Relaxed structures from a DFT study of interstitial C in HfO2 (Pca21)

They can include metastable forms and reference structures, such as a clean host or a free molecule. Learned potentials proposed many of the starting structures, and made any amorphous part.

A periodic cell (CHf32O64, charge -2), relaxed in DD-RSH-CAM:
97
Lattice="10.4923 0 0 5.2462 -10.0601 0 5.2462 0 -10.1175" pbc="T T T"
Hf 15.862 -3.894 -10.113
Hf 10.659 -3.83 -10.098
Hf 13.017 -6.495 -9.757
O 14.496 -9.87 -8.882
O 19.759 -9.846 -8.917
O 9.273 -4.833 -8.871
O 6.611 -0.258 -8.878
O 11.894 -0.162 -8.877
C 11.417 -7.686 -8.771
O 17.153 -5.207 -8.85
O 11.925 -5.025 -8.813
O 14.515 -4.892 -8.83
O 16.463 -7.883 -8.311
O 8.573 -7.17 -8.292
O 5.934 -2.881 -8.274
O 11.219 -2.789 -8.305
O 8.58 -2.165 -8.317
O 13.84 -2.14 -8.323
O 13.918 -7.212 -8.038
Hf 18.217 -8.878 -7.615
Hf 15.626 -6.176 -7.557
Hf 7.704 -3.841 -7.591
Hf 13.001 -3.808 -7.562
Hf 5.099 -1.136 -7.623
Hf 10.327 -1.149 -7.592
Hf 12.915 -8.933 -7.535
O 10.976 -8.174 -7.479
Hf 10.347 -6.195 -7.548
O 9.108 -9.877 -6.357
O 11.743 -0.187 -6.365
O 14.378 -9.881 -6.336
O 6.504 -5.198 -6.304
O 11.76 -5.239 -6.308
O 9.107 -4.801 -6.33
O 14.378 -4.808 -6.306
O 6.525 -0.275 -6.297
O 7.206 -7.897 -5.799
O 7.189 -2.873 -5.763
O 12.416 -2.861 -5.767
O 4.548 -2.171 -5.795
O 9.81 -2.168 -5.772
O 15.121 -7.139 -5.703
O 12.55 -7.981 -5.566
O 9.802 -7.096 -5.621
Hf 15.923 -8.887 -5.088
Hf 10.704 -8.839 -5.097
Hf 13.312 -1.17 -5.081
Hf 8.048 -6.187 -5.043
Hf 13.332 -6.197 -5.038
Hf 10.674 -3.882 -5.047
Hf 5.438 -3.834 -5.041
Hf 8.058 -1.18 -5.045
O 11.907 -0.197 -3.856
O 9.306 -9.878 -3.847
O 14.541 -9.893 -3.823
O 6.67 -5.206 -3.764
O 11.919 -5.203 -3.786
O 9.281 -4.858 -3.796
O 14.548 -4.84 -3.781
O 6.664 -0.175 -3.789
O 5.937 -7.907 -3.324
O 11.2 -2.874 -3.252
O 5.952 -2.839 -3.255
O 3.325 -2.17 -3.261
O 8.574 -2.205 -3.251
O 11.149 -7.898 -3.195
O 8.559 -7.194 -3.25
O 13.811 -7.172 -3.246
Hf 7.704 -8.901 -2.608
Hf 10.3 -1.214 -2.555
Hf 12.917 -8.845 -2.549
Hf 5.094 -6.222 -2.524
Hf 10.249 -6.202 -2.452
Hf 7.707 -3.89 -2.466
Hf 12.949 -3.865 -2.514
Hf 5.081 -1.157 -2.543
O 9.059 -9.872 -1.3
O 14.256 -9.939 -1.345
O 3.826 -4.85 -1.263
O 9.154 -4.749 -1.295
O 1.247 -0.257 -1.345
O 6.423 -0.165 -1.272
O 6.403 -5.196 -1.223
O 11.71 -5.245 -1.248
O 7.06 -7.862 -0.985
O 4.418 -7.279 -0.871
O 12.358 -7.879 -0.72
O 1.905 -2.887 -0.711
O 7.144 -2.825 -0.736
O 4.523 -2.161 -0.738
O 9.796 -2.146 -0.7
O 9.662 -7.206 -0.628
Hf 5.405 -8.935 -0.185
Hf 10.638 -8.865 -0.003
Hf 13.298 -6.205 0
Hf 2.778 -1.183 -0.022
Hf 8.021 -1.157 -0.013

A periodic cell (CHf32O64, charge +3, net moment 1 μB), relaxed in HSE06:
97
Lattice="10.4923 0 0 5.2462 -10.0601 0 5.2462 0 -10.1175" pbc="T T T"
Hf 18.54 -6.207 -10.112
O 19.789 -9.828 -8.856
O 14.511 -4.938 -8.91
O 6.632 -0.156 -8.853
O 11.899 -0.219 -8.854
O 14.538 -9.878 -8.819
O 11.999 -5.591 -8.77
O 17.169 -5.212 -8.83
O 9.29 -4.82 -8.838
O 16.377 -7.882 -8.314
O 11.339 -7.735 -8.301
O 8.58 -7.218 -8.287
O 13.549 -7.237 -8.343
O 11.22 -2.997 -8.336
O 5.935 -2.863 -8.303
O 13.811 -2.159 -8.313
O 8.58 -2.148 -8.306
C 12.291 -6.777 -8.166
Hf 18.164 -8.906 -7.58
Hf 15.631 -6.155 -7.554
Hf 7.666 -3.809 -7.574
Hf 5.045 -1.176 -7.599
Hf 10.371 -1.246 -7.586
Hf 13.019 -9.163 -7.471
Hf 12.975 -3.791 -7.494
Hf 10.091 -6.113 -7.406
O 14.375 -9.986 -6.282
O 9.098 -9.857 -6.33
O 6.406 -5.208 -6.294
O 11.633 -5.143 -6.308
O 8.965 -4.861 -6.279
O 14.297 -4.891 -6.334
O 6.479 -0.25 -6.326
O 11.71 -0.193 -6.324
O 14.984 -7.263 -5.864
O 12.414 -7.953 -5.802
O 7.144 -7.886 -5.79
O 7.149 -2.876 -5.753
O 12.414 -2.822 -5.788
O 4.512 -2.183 -5.814
O 9.783 -2.23 -5.809
O 9.746 -7.201 -5.699
Hf 10.679 -8.904 -5.044
Hf 15.913 -8.892 -5.043
Hf 7.971 -6.228 -4.96
Hf 13.28 -6.25 -5.049
Hf 5.387 -3.832 -5.028
Hf 10.659 -3.839 -4.999
Hf 8.051 -1.24 -4.997
Hf 13.294 -1.142 -5.044
O 14.533 -9.885 -3.784
O 9.276 -9.845 -3.789
O 6.632 -5.198 -3.758
O 11.924 -5.223 -3.792
O 9.282 -4.853 -3.811
O 14.521 -4.857 -3.799
O 6.654 -0.195 -3.8
O 11.906 -0.186 -3.788
O 5.983 -7.87 -3.277
O 11.23 -7.892 -3.274
O 13.854 -7.216 -3.27
O 3.359 -2.164 -3.262
O 11.231 -2.864 -3.235
O 5.966 -2.838 -3.245
O 8.617 -2.18 -3.237
O 8.571 -7.151 -3.146
Hf 10.402 -6.185 -2.575
Hf 7.713 -8.886 -2.52
Hf 12.965 -8.894 -2.534
Hf 5.08 -6.209 -2.521
Hf 12.976 -3.852 -2.528
Hf 7.696 -3.829 -2.538
Hf 10.355 -1.175 -2.524
Hf 5.086 -1.143 -2.542
O 14.37 -9.864 -1.273
O 11.748 -5.228 -1.256
O 3.867 -4.838 -1.261
O 9.17 -4.776 -1.343
O 1.242 -0.19 -1.27
O 6.497 -0.204 -1.272
O 9.109 -9.864 -1.249
O 6.501 -5.204 -1.231
O 7.156 -7.883 -0.728
O 12.428 -7.907 -0.711
O 4.548 -7.201 -0.719
O 9.828 -7.2 -0.737
O 1.941 -2.859 -0.71
O 7.167 -2.871 -0.71
O 4.541 -2.153 -0.729
O 9.81 -2.15 -0.698
Hf 8.16 -6.169 -0.264
Hf 5.4 -8.917 -0.08
Hf 5.366 -3.801 -0.055
Hf 10.695 -8.911 -0.003
Hf 10.69 -3.852 -0.003
Hf 2.791 -1.162 -0.004
Hf 8.057 -1.175 -0.017

A periodic cell (CHf32O64, charge +4), relaxed in DD-RSH-CAM:
97
Lattice="10.4923 0 0 5.2462 -10.0601 0 5.2462 0 -10.1175" pbc="T T T"
Hf 15.906 -8.896 -10.092
Hf 13.276 -6.224 -10.086
O 6.554 -0.29 -8.962
O 19.732 -9.887 -8.858
O 17.119 -5.228 -8.869
O 9.252 -4.852 -8.863
O 14.512 -4.863 -8.864
O 11.879 -0.199 -8.853
O 14.482 -9.92 -8.807
O 11.892 -5.24 -8.827
O 11.158 -7.896 -8.345
O 16.45 -7.889 -8.304
O 8.57 -7.209 -8.321
O 13.86 -7.24 -8.289
O 5.944 -2.891 -8.297
O 11.223 -2.895 -8.33
O 8.602 -2.192 -8.324
O 13.819 -2.205 -8.319
Hf 12.782 -8.958 -7.917
Hf 15.633 -6.147 -7.692
Hf 10.402 -1.264 -7.654
Hf 18.2 -8.9 -7.587
Hf 10.29 -6.185 -7.588
Hf 7.699 -3.863 -7.612
Hf 12.96 -3.894 -7.581
Hf 5.047 -1.2 -7.6
O 6.507 -0.048 -6.396
O 9.073 -9.911 -6.302
O 14.319 -9.347 -6.271
O 6.456 -5.267 -6.331
O 11.689 -5.22 -6.269
O 14.359 -4.918 -6.32
O 9.09 -4.824 -6.319
O 11.719 -0.235 -6.311
C 14.021 -8.175 -5.912
O 7.176 -7.88 -5.772
O 12.814 -7.817 -5.839
O 9.862 -7.234 -5.808
O 7.171 -2.881 -5.809
O 12.403 -2.894 -5.79
O 4.565 -2.194 -5.795
O 9.741 -2.007 -5.815
O 14.941 -7.353 -5.661
Hf 5.459 -3.872 -5.068
Hf 10.569 -8.959 -5.011
Hf 8.087 -6.2 -5.038
Hf 10.616 -3.773 -5.045
Hf 13.338 -1.258 -5.043
Hf 16.229 -9.02 -4.855
Hf 13.205 -5.89 -4.886
Hf 7.978 -1.295 -4.909
O 14.597 -9.918 -3.852
O 9.347 -9.91 -3.751
O 6.654 -5.238 -3.803
O 9.287 -4.85 -3.79
O 14.524 -4.787 -3.786
O 6.686 -0.129 -3.803
O 11.858 -5.068 -3.729
O 12.066 -0.182 -3.737
O 11.279 -7.794 -3.401
O 8.62 -7.231 -3.271
O 13.835 -7.161 -3.304
O 6.029 -2.826 -3.328
O 11.219 -2.771 -3.296
O 8.591 -2.228 -3.254
O 6.031 -7.895 -3.164
O 3.376 -2.183 -3.241
Hf 12.941 -8.831 -2.515
Hf 5.07 -6.207 -2.51
Hf 10.321 -6.208 -2.504
Hf 7.693 -3.915 -2.499
Hf 5.116 -1.22 -2.485
Hf 10.327 -1.179 -2.482
Hf 7.789 -8.865 -2.396
Hf 12.94 -3.777 -2.443
O 14.294 -9.886 -1.289
O 6.465 -5.262 -1.254
O 3.836 -4.862 -1.271
O 9.074 -4.874 -1.251
O 1.197 -0.171 -1.293
O 6.46 -0.169 -1.267
O 9.111 -9.924 -1.212
O 11.69 -5.201 -1.247
O 12.352 -7.866 -0.765
O 9.739 -7.255 -0.764
O 4.494 -7.23 -0.776
O 7.122 -2.869 -0.753
O 1.862 -2.849 -0.715
O 4.519 -2.235 -0.739
O 9.747 -2.176 -0.737
O 7.175 -7.967 -0.58
Hf 5.316 -8.922 -0.062
Hf 13.273 -6.211 -0.005
Hf 5.41 -3.91 -0.008
Hf 10.624 -3.847 0.001
Hf 2.81 -1.235 -0.009
Hf 8.009 -1.195 -0.002

A periodic cell (CHf32O64, charge +3, atomic moments summing to 0.7 μB), relaxed in r2SCAN:
97
Lattice="10.4923 0 0 5.2462 -10.0601 0 5.2462 0 -10.1175" pbc="T T T"
Hf 18.542 -6.21 -10.112
Hf 8.04 -1.164 -10.115
O 19.797 -9.828 -8.856
O 14.523 -4.944 -8.914
O 6.638 -0.162 -8.854
O 11.905 -0.216 -8.853
O 14.545 -9.876 -8.817
O 12.001 -5.579 -8.776
O 17.178 -5.21 -8.83
O 9.297 -4.821 -8.84
O 16.374 -7.877 -8.315
O 11.324 -7.74 -8.311
O 8.573 -7.22 -8.286
O 13.551 -7.243 -8.337
O 11.222 -2.988 -8.339
O 5.934 -2.86 -8.305
O 8.582 -2.154 -8.306
O 13.812 -2.163 -8.315
C 12.283 -6.776 -8.167
Hf 18.159 -8.904 -7.578
Hf 15.628 -6.159 -7.553
Hf 7.663 -3.804 -7.575
Hf 5.04 -1.179 -7.598
Hf 10.368 -1.247 -7.585
Hf 13.013 -9.166 -7.471
Hf 12.971 -3.781 -7.487
Hf 10.085 -6.117 -7.404
O 14.367 -9.987 -6.282
O 9.088 -9.857 -6.331
O 6.396 -5.204 -6.295
O 11.62 -5.134 -6.31
O 8.951 -4.866 -6.283
O 14.286 -4.895 -6.336
O 6.468 -0.249 -6.327
O 11.703 -0.192 -6.323
O 14.989 -7.265 -5.859
O 7.146 -7.883 -5.788
O 12.414 -7.945 -5.804
O 7.148 -2.87 -5.754
O 12.416 -2.816 -5.785
O 4.515 -2.188 -5.813
O 9.785 -2.235 -5.81
O 9.744 -7.207 -5.699
Hf 10.684 -8.901 -5.045
Hf 15.916 -8.889 -5.041
Hf 13.286 -6.256 -5.046
Hf 7.971 -6.231 -4.957
Hf 5.389 -3.83 -5.026
Hf 10.66 -3.837 -4.995
Hf 8.055 -1.241 -4.995
Hf 13.302 -1.141 -5.042
O 14.544 -9.886 -3.784
O 9.286 -9.845 -3.789
O 6.64 -5.198 -3.757
O 11.934 -5.223 -3.793
O 9.292 -4.857 -3.814
O 14.53 -4.859 -3.797
O 6.663 -0.193 -3.8
O 11.918 -0.184 -3.791
O 5.983 -7.867 -3.276
O 11.232 -7.886 -3.276
O 13.853 -7.22 -3.269
O 3.359 -2.17 -3.26
O 11.233 -2.859 -3.234
O 5.967 -2.833 -3.247
O 8.619 -2.186 -3.239
O 8.575 -7.159 -3.15
Hf 10.403 -6.184 -2.576
Hf 7.71 -8.884 -2.517
Hf 12.966 -8.893 -2.532
Hf 5.078 -6.214 -2.519
Hf 12.974 -3.851 -2.526
Hf 7.692 -3.827 -2.54
Hf 10.355 -1.175 -2.524
Hf 5.086 -1.145 -2.543
O 14.363 -9.866 -1.272
O 11.741 -5.228 -1.256
O 3.862 -4.838 -1.261
O 9.163 -4.776 -1.348
O 1.238 -0.193 -1.271
O 6.489 -0.202 -1.274
O 9.102 -9.866 -1.248
O 6.496 -5.204 -1.233
O 7.159 -7.878 -0.73
O 12.426 -7.902 -0.715
O 4.547 -7.206 -0.72
O 9.827 -7.207 -0.741
O 1.94 -2.854 -0.711
O 7.167 -2.865 -0.715
O 4.539 -2.157 -0.732
O 9.807 -2.155 -0.701
Hf 8.165 -6.168 -0.26
Hf 5.405 -8.917 -0.081
Hf 5.368 -3.798 -0.053
Hf 10.699 -8.91 0
Hf 10.691 -3.851 -0.001
Hf 8.057 -1.175 -0.013

A periodic cell (CHf32O64, charge +3, atomic moments summing to 0.7 μB), relaxed in r2SCAN:
97
Lattice="10.4923 0 0 5.2462 -10.0601 0 5.2462 0 -10.1175" pbc="T T T"
Hf 15.918 -8.881 -10.112
Hf 10.662 -3.866 -10.116
O 17.174 -5.262 -8.856
O 9.262 -4.868 -8.854
O 14.528 -4.814 -8.853
O 6.654 -0.086 -8.914
O 14.554 -9.88 -8.83
O 19.87 -9.511 -8.776
O 11.921 -5.214 -8.817
O 11.92 -0.209 -8.84
O 16.442 -7.87 -8.287
O 10.928 -7.847 -8.338
O 8.701 -7.351 -8.311
O 13.751 -7.213 -8.314
O 5.943 -2.867 -8.315
O 11.205 -2.877 -8.306
O 8.558 -2.171 -8.305
O 13.845 -2.042 -8.338
C 9.66 -8.315 -8.167
Hf 13.004 -8.932 -7.553
Hf 15.536 -6.186 -7.578
Hf 7.662 -3.851 -7.598
Hf 12.99 -3.783 -7.584
Hf 10.287 -1.225 -7.575
Hf 10.39 -5.925 -7.471
Hf 5.103 -1.248 -7.487
Hf 17.954 -8.972 -7.404
O 8.997 -9.955 -6.31
O 14.265 -9.887 -6.295
O 6.466 -5.233 -6.331
O 11.744 -5.104 -6.282
O 9.091 -4.782 -6.328
O 14.325 -4.838 -6.323
O 11.575 -0.164 -6.282
O 6.417 -0.136 -6.335
O 12.366 -7.825 -5.858
O 15.016 -7.207 -5.789
O 9.792 -7.145 -5.804
O 7.138 -2.842 -5.812
O 12.407 -2.796 -5.809
O 4.548 -2.214 -5.786
O 9.772 -2.16 -5.755
O 7.12 -7.882 -5.698
Hf 15.84 -8.86 -4.957
Hf 10.662 -8.835 -5.045
Hf 8.062 -6.19 -5.045
Hf 13.295 -6.202 -5.041
Hf 5.432 -3.889 -5.043
Hf 10.677 -3.79 -4.995
Hf 8.013 -1.201 -5.026
Hf 13.284 -1.194 -4.994
O 9.311 -9.867 -3.792
O 14.509 -9.892 -3.756
O 6.663 -5.245 -3.79
O 11.921 -5.204 -3.785
O 9.285 -4.837 -3.8
O 14.54 -4.846 -3.79
O 6.661 -0.171 -3.797
O 11.916 -0.173 -3.814
O 11.229 -7.87 -3.269
O 8.609 -7.204 -3.275
O 13.853 -7.223 -3.276
O 5.981 -2.86 -3.261
O 5.952 -7.931 -3.15
O 11.241 -2.844 -3.24
O 3.364 -2.172 -3.234
O 8.59 -2.198 -3.246
Hf 7.779 -8.905 -2.575
Hf 12.946 -8.875 -2.518
Hf 5.088 -6.206 -2.517
Hf 10.344 -6.196 -2.533
Hf 7.707 -3.884 -2.542
Hf 12.977 -3.855 -2.524
Hf 5.105 -1.178 -2.526
Hf 10.316 -1.203 -2.541
O 9.118 -9.862 -1.256
O 11.74 -5.224 -1.272
O 3.861 -4.838 -1.271
O 9.111 -4.828 -1.275
O 1.294 -0.254 -1.348
O 6.486 -0.193 -1.261
O 14.365 -9.887 -1.233
O 6.48 -5.225 -1.248
O 7.204 -7.883 -0.739
O 12.416 -7.884 -0.719
O 4.536 -7.212 -0.731
O 9.803 -7.188 -0.716
O 1.937 -2.875 -0.699
O 7.161 -2.873 -0.731
O 4.562 -2.176 -0.713
O 9.791 -2.165 -0.716
Hf 5.542 -8.922 -0.261
Hf 13.275 -6.173 -0.081
Hf 7.992 -1.233 -0.053
Hf 8.077 -6.181 0.001
Hf 10.68 -3.855 -0.013
Hf 2.822 -1.179 -0.001

A periodic cell (CHf32O64, charge -1, atomic moments summing to 0.7 μB), relaxed in r2SCAN:
97
Lattice="10.4923 0 0 5.2462 -10.0601 0 5.2462 0 -10.1175" pbc="T T T"
Hf 13.252 -6.219 -10.088
Hf 18.528 -6.189 -10.101
Hf 10.654 -3.853 -10.08
Hf 15.896 -3.845 -10.093
O 14.544 -9.89 -8.88
O 19.768 -9.816 -8.922
O 17.129 -5.202 -8.852
O 9.249 -4.811 -8.856
O 6.651 -0.15 -8.914
O 11.917 -0.177 -8.865
O 11.931 -5.152 -8.841
O 14.531 -4.843 -8.835
O 11.173 -7.705 -8.674
O 16.422 -7.899 -8.286
O 8.507 -7.138 -8.268
O 5.951 -2.818 -8.291
O 11.2 -2.838 -8.288
O 8.568 -2.153 -8.292
O 13.837 -2.141 -8.321
O 13.77 -7.204 -8.243
Hf 18.204 -8.869 -7.597
Hf 15.558 -6.202 -7.578
Hf 7.679 -3.842 -7.588
Hf 12.965 -3.828 -7.588
Hf 10.332 -1.159 -7.589
Hf 5.105 -1.071 -7.603
Hf 12.958 -8.943 -7.516
C 10.855 -8.257 -7.437
Hf 10.25 -6.19 -7.429
O 9.067 -9.899 -6.339
O 14.375 -9.877 -6.332
O 6.442 -5.22 -6.322
O 11.731 -5.234 -6.299
O 9.063 -4.81 -6.305
O 14.33 -4.827 -6.319
O 6.579 -0.389 -6.293
O 11.721 -0.18 -6.347
O 7.208 -7.89 -5.755
O 15.07 -7.172 -5.753
O 12.408 -2.861 -5.77
O 4.547 -2.168 -5.788
O 9.805 -2.17 -5.76
O 7.201 -2.927 -5.719
O 12.559 -7.977 -5.582
O 9.801 -7.009 -5.429
Hf 10.698 -8.818 -5.164
Hf 15.922 -8.885 -5.072
Hf 5.417 -3.83 -5.058
Hf 13.299 -1.177 -5.066
Hf 7.995 -6.166 -5
Hf 13.307 -6.183 -5.029
Hf 10.665 -3.866 -5.042
Hf 8.049 -1.193 -5.048
O 14.526 -9.867 -3.822
O 9.285 -9.827 -3.841
O 6.623 -5.2 -3.758
O 11.899 -5.209 -3.778
O 9.25 -4.776 -3.754
O 14.516 -4.82 -3.791
O 6.639 -0.166 -3.807
O 11.896 -0.19 -3.837
O 5.93 -7.898 -3.254
O 11.2 -2.856 -3.252
O 11.164 -7.884 -3.203
O 13.811 -7.167 -3.22
O 5.941 -2.834 -3.241
O 8.556 -2.156 -3.209
O 3.321 -2.149 -3.241
O 8.505 -7.133 -3.147
Hf 7.709 -8.886 -2.571
Hf 12.906 -8.859 -2.56
Hf 10.307 -1.182 -2.565
Hf 5.077 -1.132 -2.558
Hf 5.06 -6.2 -2.52
Hf 10.288 -6.194 -2.523
Hf 7.677 -3.844 -2.496
Hf 12.941 -3.844 -2.509
O 9.084 -9.856 -1.291
O 14.316 -9.879 -1.325
O 11.677 -5.202 -1.26
O 3.823 -4.84 -1.263
O 1.237 -0.229 -1.338
O 6.455 -0.18 -1.276
O 6.428 -5.216 -1.236
O 9.044 -4.837 -1.228
O 7.155 -7.893 -0.786
O 4.501 -7.222 -0.771
O 12.408 -7.884 -0.703
O 9.779 -7.184 -0.673
O 1.922 -2.861 -0.702
O 7.159 -2.847 -0.701
O 4.548 -2.163 -0.722
O 9.798 -2.157 -0.725
Hf 5.402 -8.944 -0.179
Hf 10.666 -8.875 -0.001
Hf 2.817 -1.173 -0.009
Hf 8.042 -1.166 -0.011
